Pb3STeSe (C2/m)

Pb3STeSe was built from Ge3STe2 (Cm; itself made from GeTe by substitution) by replacing Ge by Pb, then replacing 50% of the Te by Se in an ordered pattern.

Our DFT code relaxed the cell in PBEsol, with our DFT code's soft PAW datasets, plane waves to 420 eV, Gaussian smearing of 0.02 eV. That geometry also served for the hybrid HSE06 (VASP).

Computing times, on virtual CPUs of a shared AMD EPYC server
Method | k-points | One run
PBEsol (our DFT code) | 6×6×6 | 2 min on 1 CPU
TASK (VASP) | 6×6×6 | not given
r2SCAN (our DFT code) | 6×6×6 | 62 s on 2 CPUs
HSE06 (VASP) | 3×3×3 | not given
HISS (our DFT code) | 4×4×4 | 94 s on 4 CPUs
One run is the wall time to compute the 12-atom cell from scratch, at fixed geometry with those k-points, plus any analysis of its bands, orbitals and charges, which differs between methods. Semilocal runs correct the energies, forces and stresses of HISS (our DFT code) for a coarse k-mesh, and a single run's time leaves them out.

Spin-orbit coupling is left out of the properties listed below, though the crystal holds Pb and Te. The formation energy's elemental references include the S8 molecule.

Method | Band gap (eV) | Formation energy (eV/atom) | Volume per atom (Å³) | Bulk modulus (GPa)
PBEsol | 0.30 | −0.470 | 29.05 | 51
HSE06 | 0.77 | n/a | n/a | n/a

In PBEsol the gap is direct in this ordered cell; the conduction edge is mainly Pb p. TASK in the program VASP disagrees on the band gap, giving 1.32 eV. r2SCAN in our DFT code disagrees on the formation energy, giving −0.603 eV/atom.

The polar vibrations of monochalcogenides of Ge, Sn or Pb are sensitive to the pseudopotential, the basis and, with a narrow gap or none, the k-mesh. Under one functional, two programs can differ on them by tens of cm⁻¹, and even on whether the cell is stable, so a difference between methods needn't come from the functional. At 0 K, PBEsol finds no imaginary vibration at the zone centre, though r2SCAN in our DFT code finds it unstable, with imaginary vibration at the zone centre (down to 29i cm⁻¹). Its PBEsol energy of mixing from Pb3STe2 and Pb3SSe2 in the P-3m1 structure is +13 meV/atom.

The crystal is monoclinic (C2/m). Its primitive cell in POSCAR format:
Pb3STeSe
1.0
-3.7663 2.175 -0.0855
3.7653 6.5233 0.0816
-3.5217 -2.1694 -10.7183
S Pb Te Se
2 6 2 2
Direct
0.5653 0.0908 0.8273
0.0558 0.5934 0.8464
0.4819 0.4885 0.9943
0.9886 0.0121 0.9808
0.1393 0.1956 0.6794
0.6326 0.6721 0.6929
0.8106 0.8421 0.3368
0.3106 0.3421 0.3368
0.2205 0.7638 0.5169
0.4006 0.9203 0.1567
0.7259 0.262 0.5063
0.8953 0.4222 0.1674